Relaxed structures: FeSb

In FeSb, the spins of the Fe atoms were started parallel, alternating in sign from one plane of Fe to the next, or absent. The atoms, the lattice and the sizes of the moments relaxed in each state.

FeSb (P63/mmc), spins ferromagnetic, relaxed in PBEsol (Quantum ESPRESSO):
{"group": "P6_3/mmc", "cell": {"a": 3.962, "c": 4.944}, "sites": [["Fe", "2a", 0, 0, 0], ["Sb", "2d", "1/3", "2/3", 0.75]]}

FeSb (P63/mmc), spins alternating (0001) planes, relaxed in PBEsol (Quantum ESPRESSO) (doubtful):
{"group": "P6_3/mmc", "cell": {"a": 3.929, "c": 4.929}, "sites": [["Fe", "2a", 0, 0, 0], ["Sb", "2d", "1/3", "2/3", 0.75]]}

FeSb (started in P63/mmc), spins alternating (10-10) planes, relaxed in PBEsol (Quantum ESPRESSO):
{"group": "Cmcm", "cell": {"a": 3.976, "b": 6.84, "c": 4.98}, "sites": [["Fe", "4a", 0, 0, 0], ["Sb", "4c", 0, 0.3342, 0.25]]}

FeSb (P63/mmc), no spin, relaxed in PBEsol (Quantum ESPRESSO) (doubtful):
{"group": "P6_3/mmc", "cell": {"a": 3.929, "c": 4.929}, "sites": [["Fe", "2a", 0, 0, 0], ["Sb", "2d", "1/3", "2/3", 0.75]]}
